Relaxed structures: Fe4Co3Ni

The amount of Cu in Fe4Co3Ni was varied, by putting it in place of one Co atom (site 1 of 2) in cells of 32 and 16 atoms. In each cell the atoms and the lattice relaxed.

Fe4Co3Ni (P4/mmm), spin-polarized, relaxed in PBE (VASP):
{"group": "P4/mmm", "cell": {"a": 2.858, "c": 11.272}, "sites": [["Co", "1c", 0.5, 0.5, 0], ["Co", "2h", 0.5, 0.5, 0.2513], ["Fe", "2g", 0, 0, 0.1253], ["Fe", "2g", 0, 0, 0.3743], ["Ni", "1d", 0.5, 0.5, 0.5]]}

Cu substituting for Co (site 1 of 2) in Fe4Co3Ni (P4/mmm), 8.33% Cu, spin-polarized, relaxed in PBE (VASP):
{"group": "I4/mmm", "cell": {"a": 5.749, "c": 22.366}, "sites": [["Co", "2b", 0, 0, 0.5], ["Co", "4c", 0, 0.5, 0], ["Co", "4e", 0, 0, 0.1252], ["Co", "4e", 0, 0, 0.3736], ["Co", "8g", 0, 0.5, 0.1262], ["Cu", "2a", 0, 0, 0], ["Fe", "16m", 0.2478, 0.2478, 0.4369], ["Fe", "16m", 0.2496, 0.2496, 0.1874], ["Ni", "4d", 0, 0.5, 0.25], ["Ni", "4e", 0, 0, 0.25]]}

Cu substituting for Co (site 1 of 2) in Fe4Co3Ni (P4/mmm), 16.7% Cu, spin-polarized, relaxed in PBE (VASP):
{"group": "I4/mmm", "cell": {"a": 4.073, "c": 22.309}, "sites": [["Co", "2b", 0, 0, 0.5], ["Co", "4e", 0, 0, 0.1257], ["Co", "4e", 0, 0, 0.3734], ["Cu", "2a", 0, 0, 0], ["Fe", "8g", 0, 0.5, 0.0639], ["Fe", "8g", 0, 0.5, 0.1876], ["Ni", "4e", 0, 0, 0.2494]]}
